Computed properties of Nb6Zn2Mg3In (I4mm)

Nb6Zn2Mg3In was built from Zr3ZnIn2 (P4/mmm) by replacing Zr by Nb, then replacing 75% of the In by Mg in an ordered pattern.

Structure relaxed by r2SCAN in the program VASP. Relaxed separately: PBEsol (VASP) and the machine-learned potential PET-OMat-S.

Computing times, on virtual CPUs of a shared Intel Xeon server
Method | k-points | One run
r2SCAN (VASP) | 7×7×7 | 3.3 min on 12 CPUs
PBEsol (VASP) | 7×7×7 | 4.1 min on 2 CPUs
PET-OMat-S | n/a | under 1 s on 1 CPU
One run is the wall time to compute the 12-atom cell from scratch, at fixed geometry with those k-points, plus any analysis of its bands, orbitals and charges, which differs between methods.

The density of states is a broadened average over interpolated bands, and can be 20% or more from the value at the Fermi level itself.

The crystal is tetragonal (I4mm). Its primitive cell in extended XYZ format, in Å:
12
Lattice="-2.842 2.842 0 -2.842 -2.842 0 2.842 0 13.3072" pbc="T T T"
Zn -1.421 -1.421 6.666
Zn -1.421 1.421 6.671
Nb -2.842 0 13.264
Nb 0 0 13.264
Nb 0 0 4.735
Nb -2.842 0 4.735
Nb 0 0 8.621
Nb -2.842 0 8.621
Mg -1.421 -1.421 2.33
Mg -1.421 1.421 2.331
Mg -1.421 1.421 10.962
In -1.421 -1.421 10.952

At 0 K, PET-OMat-S finds no imaginary vibration in a supercell of 48 atoms. In r2SCAN it is unstable against its elements.

Property | r2SCAN | PBEsol | PET-OMat-S
Formation energy (eV/atom) | 0.038 | 0.080 | 0.076
Volume per atom (Å³) | 17.91 | 17.50 | 18.21
Bulk modulus (GPa) | n/a | n/a | 111
Density of states within 0.4 eV of E_F (states/eV per atom) | 0.56 | 0.63 | n/a

It has no band gap in r2SCAN, and the states at the Fermi level are mainly Nb d.